Relaxed structures: ZnSe

Films of ZnSe with (10-10) faces were cut to different thicknesses. Each has the bulk's composition, and bare surfaces. The in-plane lattice was held at the bulk's, and all atoms relaxed.

The (10-10) surface of ZnSe (P63mc), 3.5 Å film, relaxed in r2SCAN (VASP):
4
Lattice="3.9986 0 0 0 6.5705 0 0 0 14.1528" pbc="T T F"
Se 1.999 5.601 6.262
Zn 0 0.148 6.931
Zn 1.999 3.433 7.222
Se 0 2.316 7.891

The (10-10) surface of ZnSe (P63mc), 6.9 Å film, relaxed in r2SCAN (VASP):
8
Lattice="3.9986 0 0 0 6.5705 0 0 0 17.611" pbc="T T F"
Se 1.999 5.746 6.283
Zn 1.999 3.558 7.096
Zn 0 6.403 7.492
Se 0 2.362 7.706
Se 0 5.647 9.905
Zn 0 3.117 10.119
Zn 1.999 0.273 10.515
Se 1.999 2.46 11.328

The (10-10) surface of ZnSe (P63mc), 10.4 Å film, relaxed in r2SCAN (VASP):
12
Lattice="3.9986 0 0 0 6.5705 0 0 0 21.0693" pbc="T T F"
Se 1.999 5.793 6.294
Zn 1.999 3.593 7.059
Zn 0 6.427 7.523
Se 0 2.391 7.668
Se 0 5.683 9.906
Zn 0 3.216 10.019
Zn 1.999 6.502 11.05
Se 1.999 2.398 11.163
Se 1.999 5.676 13.402
Zn 1.999 3.142 13.547
Zn 0 0.307 14.01
Se 0 2.507 14.775

The (10-10) surface of ZnSe (P63mc), 13.8 Å film, relaxed in r2SCAN (VASP):
16
Lattice="3.9986 0 0 0 6.5705 0 0 0 24.5276" pbc="T T F"
Se 1.999 5.822 6.306
Zn 1.999 3.625 7.069
Zn 0 6.445 7.539
Se 0 2.412 7.657
Se 0 5.697 9.919
Zn 0 3.238 9.999
Se 1.999 2.396 11.133
Zn 1.999 6.502 11.078
Zn 1.999 3.217 13.449
Se 1.999 5.681 13.394
Zn 0 6.523 14.529
Se 0 2.412 14.609
Se 0 5.697 16.871
Zn 0 3.16 16.988
Zn 1.999 0.34 17.458
Se 1.999 2.537 18.222
